Relaxed structures: CdSnO3

In CdSnO3, one Sn atom in 6 was replaced by Al or In. All runs used one cell of 30 atoms, in which the atoms and the lattice relaxed.

CdSnO3 (R32), relaxed in PBE (GPAW):
{"group": "R32", "cell": {"a": 5.629, "c": 14.574}, "sites": [["Cd", "6c", 0, 0, 0.1134], ["O", "9d", 0, 0.6649, 0], ["O", "9e", 0, 0.2712, 0.5], ["Sn", "6c", 0, 0, 0.3963]]}

Al substituting for Sn in CdSnO3 (R32), 1 in 6, spin-polarized, relaxed in PBE (GPAW):
30
Lattice="2.789 4.8307 0 2.789 -4.8307 0 0 0 -14.4408" pbc="T T T"
O 3.717 0.002 -14.413
O 0.933 1.61 -14.413
O 3.717 3.218 -14.413
Sn 2.789 -1.61 -13.486
Cd 0 0 -12.695
O 2.015 -2.908 -11.978
O 4.299 -1.631 -11.978
O 2.052 -0.292 -11.978
Cd 2.789 1.61 -11.159
Sn 2.789 -1.61 -10.417
O 3.632 -3.317 -9.575
O 0.89 -1.487 -9.575
O 3.845 -0.027 -9.575
Al 0 0 -8.695
Cd 2.789 1.61 -8.094
O 2.056 -3.549 -7.322
O 4.834 -1.276 -7.322
O 1.477 -0.006 -7.322
Cd 2.789 -1.61 -6.549
Sn 0 0 -5.788
O 3.71 0.003 -4.874
O 0.937 1.616 -4.874
O 3.72 3.212 -4.874
Sn 2.789 1.61 -3.929
Cd 2.789 -1.61 -3.224
O 2.025 0.296 -2.421
O 4.309 1.606 -2.421
O 2.033 2.929 -2.421
Cd 0 0 -1.584
Sn 2.789 1.61 -0.903

In substituting for Sn in CdSnO3 (R32), 1 in 6, spin-polarized, relaxed in PBE (GPAW):
30
Lattice="2.8134 4.8729 0 2.8134 -4.8729 0 0 0 -14.6468" pbc="T T T"
Sn 2.813 -1.624 -13.731
Cd 0 0 -13.023
O 2.057 -2.953 -12.229
O 4.342 -1.615 -12.229
O 2.041 -0.305 -12.229
Cd 2.813 1.624 -11.391
Sn 2.813 -1.624 -10.686
O 3.653 0.021 -9.783
O 1.005 1.699 -9.783
O 3.782 3.153 -9.783
In 0 0 -8.932
Cd 2.813 1.624 -8.156
O 1.555 0.009 -7.261
O 4.842 1.342 -7.261
O 2.043 3.522 -7.261
Cd 2.813 -1.624 -6.497
Sn 0 0 -5.814
O 3.763 0.002 -4.853
O 0.933 1.613 -4.853
O 3.744 3.258 -4.853
Sn 2.813 1.624 -3.959
Cd 2.813 -1.624 -3.218
O 2.052 0.303 -2.438
O 4.338 1.625 -2.438
O 2.05 2.944 -2.438
Cd 0 0 -1.673
Sn 2.813 1.624 -0.925
O 3.754 -3.238 -0.013
O 0.945 -1.632 -0.013
O 3.741 -0.002 -0.013
